Relaxed structures: PbSnHfTiO6

Hydrostatic pressure was applied to PbSnHfTiO6. The atoms and the lattice relaxed at each pressure.

PbSnHfTiO6 (F-43m), unstable to distortion according to a learned potential, relaxed in PBEsol (GPAW):
{"group": "F-43m", "cell": {"a": 8.025}, "sites": [["Hf", "4a", 0, 0, 0], ["O", "24f", 0, 0, 0.257], ["Pb", "4c", 0.25, 0.25, 0.25], ["Sn", "4d", 0.25, 0.25, 0.75], ["Ti", "4b", 0, 0, 0.5]]}

PbSnHfTiO6 (F-43m), at 3 GPa, relaxed in PBEsol (GPAW):
{"group": "F-43m", "cell": {"a": 7.984}, "sites": [["Hf", "4a", 0, 0, 0], ["O", "24f", 0, 0, 0.2571], ["Pb", "4c", 0.25, 0.25, 0.25], ["Sn", "4d", 0.25, 0.25, 0.75], ["Ti", "4b", 0, 0, 0.5]]}

PbSnHfTiO6 (F-43m), at 6 GPa, relaxed in PBEsol (GPAW):
{"group": "F-43m", "cell": {"a": 7.945}, "sites": [["Hf", "4a", 0, 0, 0], ["O", "24f", 0, 0, 0.2571], ["Pb", "4c", 0.25, 0.25, 0.25], ["Sn", "4d", 0.25, 0.25, 0.75], ["Ti", "4b", 0, 0, 0.5]]}

PbSnHfTiO6 (F-43m), at 9 GPa, relaxed in PBEsol (GPAW):
{"group": "F-43m", "cell": {"a": 7.909}, "sites": [["Hf", "4a", 0, 0, 0], ["O", "24f", 0, 0, 0.2572], ["Pb", "4c", 0.25, 0.25, 0.25], ["Sn", "4d", 0.25, 0.25, 0.75], ["Ti", "4b", 0, 0, 0.5]]}
